Relaxed structures: Ag8Cu

The outermost plane of Ag on both faces of a (001) film of Ag8Cu was replaced by Zn, Au or Hg. The film has 9 atoms in its cell. They relaxed, at the in-plane lattice that an earlier step gave it.

A (001) film of Ag8Cu, about 11 Å thick ({311} on the underlying cubic axes), relaxed in PBEsol (VASP):
9
Lattice="2.8693 0 0 -1.4347 4.716 0 0 0 22.4359" pbc="T T F"
Ag 0 3.624 6.602
Ag 1.435 1.471 7.636
Ag 1.435 4.089 8.982
Ag 0 1.92 10.09
Cu 0 4.641 11.218
Ag 1.435 2.646 12.346
Ag 0 0.476 13.454
Ag 0 3.094 14.8
Ag 1.435 0.941 15.834

A (001) film of Ag8Cu, about 11 Å thick ({311} on the underlying cubic axes), with Zn for the outermost Ag, relaxed in PBEsol (VASP):
9
Lattice="2.8693 0 0 -1.4347 4.716 0 0 0 22.2328" pbc="T T F"
Zn 0 3.484 6.743
Ag 1.435 1.372 7.443
Ag 1.435 4.088 8.917
Ag 0 1.919 9.973
Cu 0 4.641 11.116
Ag 1.435 2.646 12.26
Ag 0 0.478 13.315
Ag 0 3.193 14.79
Zn 1.435 1.081 15.49

A (001) film of Ag8Cu, about 11 Å thick ({311} on the underlying cubic axes), with Au for the outermost Ag, relaxed in PBEsol (VASP):
9
Lattice="2.8693 0 0 -1.4347 4.716 0 0 0 22.2328" pbc="T T F"
Au 0 3.61 6.514
Ag 1.435 1.457 7.52
Ag 1.435 4.087 8.898
Ag 0 1.914 9.989
Cu 0 4.641 11.116
Ag 1.435 2.652 12.244
Ag 0 0.478 13.335
Ag 0 3.108 14.713
Au 1.435 0.955 15.719

A (001) film of Ag8Cu, about 11 Å thick ({311} on the underlying cubic axes), with Hg for the outermost Ag, relaxed in PBEsol (VASP):
9
Lattice="2.8693 0 0 -1.4347 4.716 0 0 0 22.2328" pbc="T T F"
Hg 0 3.609 6.225
Ag 1.435 1.463 7.534
Ag 1.435 4.097 8.9
Ag 0 1.938 9.977
Cu 0 4.641 11.116
Ag 1.435 2.628 12.255
Ag 0 0.468 13.333
Ag 0 3.102 14.699
Hg 1.435 0.956 16.007
